Relaxed structures: MgCuVO4

In MgCuVO4, one V atom in 6 was replaced by Ti, Ge or Nb. All runs used one cell of 42 atoms, in which the atoms and the lattice relaxed.

MgCuVO4 (Cmcm), relaxed in PBEsol:
{"group": "Cmcm", "cell": {"a": 5.709, "b": 8.604, "c": 6.206}, "sites": [["Cu", "4c", 0, 0.3433, 0.75], ["Mg", "4a", 0, 0, 0], ["O", "8f", 0, 0.2423, 0.0273], ["O", "8g", 0.2473, 0.0223, 0.75], ["V", "4c", 0, 0.3569, 0.25]]}

Ti substituting for V in MgCuVO4 (Cmcm), 1 in 6, spin-polarized, relaxed in PBEsol:
{"group": "C2", "cell": {"a": 13.819, "b": 8.571, "c": 8.492, "beta": 113.45}, "sites": [["Cu", "2a", 0, 0.9196, 0], ["Cu", "2b", 0, 0.7532, 0.5], ["Cu", "4c", 0.1613, 0.257, 0.8235], ["Cu", "4c", 0.1715, 0.4021, 0.3418], ["Mg", "4c", 0.083, 0.5854, 0.9138], ["Mg", "4c", 0.0842, 0.0842, 0.4168], ["Mg", "4c", 0.2469, 0.5836, 0.749], ["O", "4c", 0.0732, 0.3394, 0.9268], ["O", "4c", 0.0768, 0.3184, 0.4252], ["O", "4c", 0.082, 0.062, 0.6653], ["O", "4c", 0.0825, 0.6054, 0.1632], ["O", "4c", 0.0854, 0.1034, 0.167], ["O", "4c", 0.0863, 0.5722, 0.6739], ["O", "4c", 0.0933, 0.8391, 0.4057], ["O", "4c", 0.0935, 0.8302, 0.9096], ["O", "4c", 0.2397, 0.8379, 0.2589], ["O", "4c", 0.2398, 0.829, 0.7618], ["O", "4c", 0.2481, 0.5991, 0.4981], ["O", "4c", 0.2497, 0.0655, 0.9994], ["Ti", "2b", 0, 0.4415, 0.5], ["V", "2a", 0, 0.2242, 0], ["V", "4c", 0.1659, 0.7229, 0.3316], ["V", "4c", 0.1662, 0.944, 0.8346]]}

Ti substituting for V in MgCuVO4 (Cmcm), 1 in 6, spin-polarized, relaxed in HSE06:
{"group": "C2", "cell": {"a": 13.898, "b": 8.651, "c": 8.528, "beta": 113.72}, "sites": [["Cu", "2a", 0, 0.9207, 0], ["Cu", "2b", 0, 0.751, 0.5], ["Cu", "4c", 0.1621, 0.2587, 0.8256], ["Cu", "4c", 0.1757, 0.3884, 0.3512], ["Mg", "4c", 0.0831, 0.5857, 0.9137], ["Mg", "4c", 0.084, 0.0842, 0.4174], ["Mg", "4c", 0.2462, 0.5823, 0.7499], ["O", "4c", 0.0708, 0.3443, 0.929], ["O", "4c", 0.0774, 0.3178, 0.43], ["O", "4c", 0.0819, 0.0566, 0.6668], ["O", "4c", 0.0824, 0.611, 0.1636], ["O", "4c", 0.0858, 0.1137, 0.1674], ["O", "4c", 0.0865, 0.5658, 0.6752], ["O", "4c", 0.0955, 0.8283, 0.9071], ["O", "4c", 0.0959, 0.8435, 0.4028], ["O", "4c", 0.2366, 0.841, 0.2604], ["O", "4c", 0.2371, 0.828, 0.7603], ["O", "4c", 0.2453, 0.6018, 0.4934], ["O", "4c", 0.2484, 0.0592, 0.9973], ["Ti", "2b", 0, 0.4418, 0.5], ["V", "2a", 0, 0.2293, 0], ["V", "4c", 0.1641, 0.7263, 0.3285], ["V", "4c", 0.1653, 0.942, 0.8338]]}

Ge substituting for V in MgCuVO4 (Cmcm), 1 in 6, spin-polarized, relaxed in PBEsol:
{"group": "C2", "cell": {"a": 13.802, "b": 8.565, "c": 8.471, "beta": 113.65}, "sites": [["Cu", "2a", 0, 0.9207, 0], ["Cu", "2b", 0, 0.7714, 0.5], ["Cu", "4c", 0.1639, 0.2505, 0.8301], ["Cu", "4c", 0.1701, 0.4016, 0.3375], ["Ge", "2b", 0, 0.4415, 0.5], ["Mg", "4c", 0.0811, 0.5831, 0.91], ["Mg", "4c", 0.084, 0.0882, 0.4172], ["Mg", "4c", 0.245, 0.5816, 0.7448], ["O", "4c", 0.0734, 0.3394, 0.9266], ["O", "4c", 0.0754, 0.3218, 0.4262], ["O", "4c", 0.0819, 0.5714, 0.665], ["O", "4c", 0.0821, 0.0606, 0.6658], ["O", "4c", 0.0832, 0.6039, 0.1631], ["O", "4c", 0.0859, 0.1041, 0.168], ["O", "4c", 0.0929, 0.828, 0.9089], ["O", "4c", 0.0944, 0.8415, 0.4042], ["O", "4c", 0.2392, 0.8274, 0.7614], ["O", "4c", 0.2406, 0.8376, 0.2576], ["O", "4c", 0.2487, 0.5635, 0.9968], ["O", "4c", 0.2489, 0.6008, 0.4983], ["V", "2a", 0, 0.2246, 0], ["V", "4c", 0.1666, 0.7236, 0.3305], ["V", "4c", 0.1666, 0.9425, 0.8364]]}

Ge substituting for V in MgCuVO4 (Cmcm), 1 in 6, spin-polarized, relaxed in HSE06:
{"group": "C2", "cell": {"a": 13.865, "b": 8.637, "c": 8.499, "beta": 113.91}, "sites": [["Cu", "2a", 0, 0.9173, 0], ["Cu", "2b", 0, 0.7736, 0.5], ["Cu", "4c", 0.1654, 0.2523, 0.8324], ["Cu", "4c", 0.1672, 0.4013, 0.3317], ["Ge", "2b", 0, 0.44, 0.5], ["Mg", "4c", 0.0812, 0.5833, 0.9093], ["Mg", "4c", 0.0832, 0.0917, 0.4156], ["Mg", "4c", 0.2459, 0.5832, 0.7455], ["O", "4c", 0.0709, 0.3427, 0.9275], ["O", "4c", 0.073, 0.3208, 0.4272], ["O", "4c", 0.0796, 0.576, 0.6593], ["O", "4c", 0.0812, 0.0456, 0.6634], ["O", "4c", 0.0845, 0.1092, 0.1661], ["O", "4c", 0.0849, 0.6111, 0.1642], ["O", "4c", 0.0943, 0.8376, 0.4052], ["O", "4c", 0.0959, 0.8232, 0.9073], ["O", "4c", 0.238, 0.8228, 0.7652], ["O", "4c", 0.239, 0.8416, 0.2618], ["O", "4c", 0.2491, 0.5579, 0.9975], ["O", "4c", 0.2499, 0.6077, 0.4969], ["V", "2a", 0, 0.2278, 0], ["V", "4c", 0.1679, 0.9377, 0.8378], ["V", "4c", 0.1681, 0.725, 0.3312]]}

Nb substituting for V in MgCuVO4 (Cmcm), 1 in 6, relaxed in PBEsol:
{"group": "C2", "cell": {"a": 13.701, "b": 8.658, "c": 8.465, "beta": 112.58}, "sites": [["Cu", "2a", 0, 0.9267, 0], ["Cu", "2b", 0, 0.754, 0.5], ["Cu", "4c", 0.1638, 0.2403, 0.8299], ["Cu", "4c", 0.1688, 0.4327, 0.3307], ["Mg", "4c", 0.0843, 0.0793, 0.415], ["Mg", "4c", 0.0847, 0.5854, 0.9198], ["Mg", "4c", 0.2487, 0.0845, 0.2462], ["Nb", "2b", 0, 0.4367, 0.5], ["O", "4c", 0.0736, 0.341, 0.9255], ["O", "4c", 0.0796, 0.3144, 0.4199], ["O", "4c", 0.0821, 0.0589, 0.664], ["O", "4c", 0.0823, 0.6069, 0.1644], ["O", "4c", 0.0842, 0.1046, 0.166], ["O", "4c", 0.0877, 0.5683, 0.6763], ["O", "4c", 0.0928, 0.8269, 0.9089], ["O", "4c", 0.0939, 0.8397, 0.4066], ["O", "4c", 0.241, 0.8249, 0.7612], ["O", "4c", 0.2423, 0.84, 0.2594], ["O", "4c", 0.2496, 0.0615, 0.9985], ["O", "4c", 0.2498, 0.604, 0.502], ["V", "2a", 0, 0.226, 0], ["V", "4c", 0.1663, 0.9398, 0.8328], ["V", "4c", 0.1681, 0.7254, 0.333]]}

Nb substituting for V in MgCuVO4 (Cmcm), 1 in 6, relaxed in HSE06:
{"group": "C2", "cell": {"a": 13.833, "b": 8.728, "c": 8.513, "beta": 113.28}, "sites": [["Cu", "2a", 0, 0.9182, 0], ["Cu", "2b", 0, 0.7597, 0.5], ["Cu", "4c", 0.1671, 0.2497, 0.8363], ["Cu", "4c", 0.1686, 0.4214, 0.332], ["Mg", "4c", 0.0844, 0.0798, 0.4151], ["Mg", "4c", 0.0848, 0.5856, 0.9197], ["Mg", "4c", 0.2489, 0.0848, 0.246], ["Nb", "2b", 0, 0.4356, 0.5], ["O", "4c", 0.0708, 0.3435, 0.928], ["O", "4c", 0.0768, 0.3116, 0.4232], ["O", "4c", 0.0826, 0.0527, 0.6654], ["O", "4c", 0.0832, 0.6125, 0.166], ["O", "4c", 0.0839, 0.1105, 0.1642], ["O", "4c", 0.0878, 0.5634, 0.6766], ["O", "4c", 0.0954, 0.8245, 0.9063], ["O", "4c", 0.0964, 0.8426, 0.4038], ["O", "4c", 0.238, 0.823, 0.7639], ["O", "4c", 0.2393, 0.8421, 0.2622], ["O", "4c", 0.2484, 0.6093, 0.4999], ["O", "4c", 0.2489, 0.0566, 0.997], ["V", "2a", 0, 0.2283, 0], ["V", "4c", 0.166, 0.9379, 0.8327], ["V", "4c", 0.1676, 0.7276, 0.333]]}
